Trigonal MgSnC2N4 from first principles

This crystal was built from MgCN2 (R-3m) by making a 1 + 1 superlattice of Mg and Zn (0001) planes, then replacing Zn by Sn.

Method
The geometry is from PBEsol (VASP, 520 eV cutoff) under symmetry constraints. Single-point runs followed with G0W0@r2SCAN (VASP). Values from the machine-learned potential PET-OMat-S follow a separate relaxation.

Computing times, on virtual CPUs of a shared Intel Xeon server
Method | k-points | One run
PBEsol (VASP) | 9×9×9 | 94 s on 1 CPU
r2SCAN (VASP) | 9×9×9 | 4.3 min on 2 CPUs
mBEEF (VASP) | 9×9×9 | 3.1 min on 4 CPUs
DD-r2SCANH (VASP) | 5×5×5 | 4.4 min on 16 CPUs
HSE06 (VASP) | 5×5×5 | 5.7 min on 16 CPUs
G0W0@r2SCAN (VASP) | 4×4×4 | 9 min on 16 CPUs
evGW0@r2SCAN (VASP) | 4×4×4 | 13 min on 16 CPUs
PET-OMat-S | n/a | under 1 s on 1 CPU
One run is the wall time to compute the 8-atom cell from scratch, at fixed geometry with those k-points, plus any analysis of its bands, orbitals and charges, which differs between methods. One run of DD-r2SCANH (VASP) leaves out the run for its permittivity. Semilocal runs correct the energies, forces and stresses of HSE06 (VASP) for a coarse k-mesh, and a single run's time leaves them out.

A machine-learned potential finds that this structure, once disturbed, distorts and gains at least 25 meV per atom. The G0W0@r2SCAN gap is rough, as its basis and k-mesh aren't fully converged. The formation energy's elemental references include diamond-cubic C.

Structure
The crystal is trigonal (R-3m). Its primitive cell in extended XYZ format, in Å:
8
Lattice="1.7425 -3.0181 0 -3.485 0 0 0 -2.012 -10.0253" pbc="T T T"
C -1.742 -3.018 -7.331
C 0 -2.012 -2.695
N -1.742 -3.018 -8.568
N 0 -2.012 -3.932
N -1.742 -3.018 -6.093
N 0 -2.012 -1.458
Sn 0 0 0
Mg -1.742 -1.006 -5.013

Stability
At 0 K, PBEsol finds no imaginary vibration at the zone centre, though PET-OMat-S finds it unstable, with imaginary vibration in a supercell of 32 atoms (down to 155i cm⁻¹).

Properties
Method | Band gap (eV) | Formation energy (eV/atom) | Volume per atom (Å³) | Mean static permittivity
PBEsol | 1.92 | −0.201 | 13.18 | 33.3
G0W0@r2SCAN | 3.11 | n/a | n/a | n/a
PET-OMat-S | n/a | −0.227 | 13.83 | n/a

In PBEsol the gap is indirect; the valence edge is mainly N p and Sn s; the conduction edge is mainly Sn p and C p. The self-consistent evGW0@r2SCAN in the program VASP gives a band gap of 3.19 eV.